Relaxed structures: WSe2

In strained WSe2, one W atom in 8 was replaced by Sc, V or Ga. All runs used one cell of 24 atoms, in which the atoms and the lattice normal to the strained plane relaxed.

WSe2 (P63/mmc), under -4.5% of biaxial strain in the (0001) plane, relaxed in PBE+D3(BJ) (VASP):
{"group": "P6_3/mmc", "cell": {"a": 3.133, "c": 13.026}, "sites": [["Se", "4f", "1/3", "2/3", 0.1161], ["W", "2d", "1/3", "2/3", 0.75]]}

Sc substituting for W in WSe2 (P63/mmc), under -4.5% of biaxial strain in the (0001) plane, 1 in 8, relaxed in PBE+D3(BJ) (VASP):
{"group": "P-6m2", "cell": {"a": 6.266, "c": 13.117}, "sites": [["Sc", "1b", 0, 0, 0.5], ["Se", "2g", 0, 0, 0.133], ["Se", "2h", "1/3", "2/3", 0.371], ["Se", "6n", 0.0003, 0.5001, 0.1331], ["Se", "6n", 0.3374, 0.1687, 0.3612], ["W", "1c", "1/3", "2/3", 0], ["W", "3j", 0.3334, 0.1667, 0], ["W", "3k", 0.5036, 0.0071, 0.5]]}

V substituting for W in WSe2 (P63/mmc), under -4.5% of biaxial strain in the (0001) plane, 1 in 8, relaxed in PBE+D3(BJ) (VASP):
{"group": "P-6m2", "cell": {"a": 6.266, "c": 12.934}, "sites": [["Se", "2g", 0, 0, 0.1349], ["Se", "2h", "1/3", "2/3", 0.3642], ["Se", "6n", 0.3265, 0.1632, 0.3683], ["Se", "6n", 0.5001, 0.0002, 0.1349], ["V", "1b", 0, 0, 0.5], ["W", "1c", "1/3", "2/3", 0], ["W", "3j", 0.3332, 0.1666, 0], ["W", "3k", 0.0029, 0.5015, 0.5]]}

Ga substituting for W in WSe2 (P63/mmc), under -4.5% of biaxial strain in the (0001) plane, 1 in 8, relaxed in PBE+D3(BJ) (VASP):
24
Lattice="-3.1331 5.4266 0 -3.1331 -5.4266 0 0 0 13.403" pbc="T T T"
Se -3.137 -1.812 1.588
Se -4.714 0.896 1.609
Se -1.574 0.904 1.604
Se -3.137 3.627 1.61
W -3.142 -3.613 3.348
W -4.697 -0.911 3.348
W -1.58 -0.907 3.348
W -3.144 1.81 3.348
Se -3.137 -1.812 5.109
Se -4.714 0.896 5.087
Se -1.574 0.904 5.093
Se -3.137 3.627 5.087
Se -3.343 1.925 7.893
Se -3.109 -3.688 8.323
Se -1.496 -0.9 8.321
Se -4.694 -0.912 8.391
W -3.101 -1.831 10.05
W -4.463 1.044 10.05
Ga -1.732 0.991 10.05
W -3.139 3.334 10.05
Se -4.694 -0.912 11.709
Se -3.109 -3.688 11.777
Se -1.496 -0.9 11.779
Se -3.343 1.925 12.207
